Computed properties of Mg2Zn2STe3 (Pmm2)

This crystal was built from Mg2Cd2STe3 (Pmm2; itself made from Cd4SeTe3 by substitution) by replacing Cd by Zn.

We optimised the atoms and lattice with plane-wave r2SCAN in VASP, keeping the symmetry. We then ran the hybrid HSE06@PBE (GPAW) on the result. For comparison we relaxed it with PBEsol (VASP).

Computing times, on virtual CPUs of a shared Intel Xeon server
Method | k-points | One run
r2SCAN (VASP) | 5×3×4 | not given
PBEsol (VASP) | 5×3×4 | not given
r2SCAN+D3(BJ) (VASP) | 5×3×4 | not given
HSE06@PBE (GPAW) | 3×2×2 | 2 min on 2 CPUs
One run is the wall time to compute the 8-atom cell from scratch, at fixed geometry with those k-points, plus any analysis of its bands, orbitals and charges, which differs between methods.

Spin-orbit coupling is left out of the properties listed below, though the crystal holds Te. The formation energy's elemental references include the S8 molecule.

The crystal is orthorhombic (Pmm2). Its primitive cell in JSON:
{"lattice_angstrom": [[4.2883, 0.0, 0.0], [0.0, 8.6875, 0.0], [0.0, 0.0, 6.0799]], "species": ["Mg", "Mg", "S", "Zn", "Zn", "Te", "Te", "Te"], "fractional": [[0.5, 0.775, 0.5197], [0.5, 0.225, 0.5197], [0.5, 0.0, 0.763], [0.0, 0.0, 0.9658], [0.0, 0.5, 0.0092], [0.0, 0.7605, 0.2334], [0.5, 0.5, 0.7559], [0.0, 0.2395, 0.2334]]}

At 0 K, the machine-learned potential PET-OMat-S finds no imaginary vibration in a supercell of 32 atoms.

Property | r2SCAN | HSE06@PBE | PBEsol
Band gap (eV) | 1.63 | 1.94 | 1.06
Formation energy (eV/atom) | −0.885 | n/a | −0.686
Volume per atom (Å³) | 28.31 | n/a | 27.89
Harmonic-mean electron mass (m_e) | 0.194 | n/a | 0.150
Harmonic-mean hole mass (m_e) | 0.50 | n/a | 0.48

In r2SCAN the gap is indirect; the valence edge is mainly Te p; the conduction edge is mainly Zn s and Te s.